Na2Sb2Se3S (Pm)

Na2Sb2Se3S was derived from InSbSe2 (R-3m) by replacing In by Na, then replacing 25% of the Se by S in an ordered pattern.

VASP relaxed the cell in HSE06, with PBE PAW potentials (Na_pv, S, Se, Sb_GW), a 370 eV cutoff, Gaussian smearing of 0.02 eV, 25% exact exchange screened at 0.2 1/Å, and energies, forces and stresses corrected to twice the k-points along each axis by r2SCAN's change. A copy was also relaxed with r2SCAN (VASP) and the machine-learned potential PET-OMat-S.

Computing times, on virtual CPUs of a shared Intel Xeon server
Method | k-points | One run
HSE06 (VASP) | 3×2×2 | 6.3 min on 1 CPU
r2SCAN (VASP) | 7×4×4 | 4.1 min on 1 CPU
LAK (VASP) | 7×4×4 | 3.6 min on 1 CPU
TASK (VASP) | 7×4×4 | 3.6 min on 1 CPU
CAM-B3LYP (VASP) | 4×2×2 | 4.1 min on 2 CPUs
HSE06+BSE (VASP) | 7×4×4 | 21 min on 16 CPUs
PET-OMat-S | n/a | under 1 s on 1 CPU
One run is the wall time to compute the 8-atom cell from scratch, at fixed geometry with those k-points, plus any analysis of its bands, orbitals and charges, which differs between methods. Semilocal runs correct the energies, forces and stresses of HSE06 (VASP) for a coarse k-mesh, and a single run's time leaves them out. The time of a method with +BSE in its name includes its semilocal bands and screening, but not the run whose gap it borrows.

Spin-orbit coupling is left out of the properties listed below, though the crystal holds Sb. The formation energy's elemental references include the S8 molecule. Optical values are for the mean permittivity over polarisations, from direct transitions, broadened by 0.1 eV or more, and lack excitons, local fields and phonons. They have a k-mesh of their own (10×6×6), which can leave them a few per cent off. For HSE06 they come from its own bands, often on a coarser mesh. The onset of absorption is not the band gap. In tests on known crystals, it was typically 23% too low in PBEsol and 8% too low in r2SCAN, but 9% too high with the hybrid HSE06. The HSE06 k-mesh is coarse, which can put its gap about 0.1 eV off.

Band gap (eV): HSE06 gives 1.27, r2SCAN gives 1.01
Formation energy (eV/atom): HSE06 gives −0.663, r2SCAN gives −0.734, PET-OMat-S gives −0.635
Volume per atom (Å³): HSE06 gives 25.15, r2SCAN gives 25.05, PET-OMat-S gives 25.73
Onset of strong absorption (10 per μm), in eV: HSE06 gives 2.18, r2SCAN gives 2.08

In HSE06 the gap is indirect; the conduction edge is mainly Sb p. CAM-B3LYP typically makes a semiconductor's gap 2.5 eV too wide. The hybrid CAM-B3LYP in the program VASP disagrees on the band gap, giving 3.71 eV. PBEsol in the program GPAW disagrees on the band gap, giving 0.66 eV.

At 0 K, PET-OMat-S finds it unstable, with imaginary vibration in a supercell of 16 atoms (down to 27i cm⁻¹).

The crystal is monoclinic (Pm). Its primitive cell in fractional coordinates:
a, b, c = 4.066, 7.106, 7.353 Å; α, β, γ = 108.67°, 90°, 90°
S 0 0.7441 0.2761
Se 0.5 0.2606 0.2578
Se 0 0.231 0.7324
Se 0.5 0.7487 0.7288
Na 0 0.9931 0.0037
Na 0.5 0.5155 0.0121
Sb 0.5 0.0007 0.5131
Sb 0 0.5063 0.4758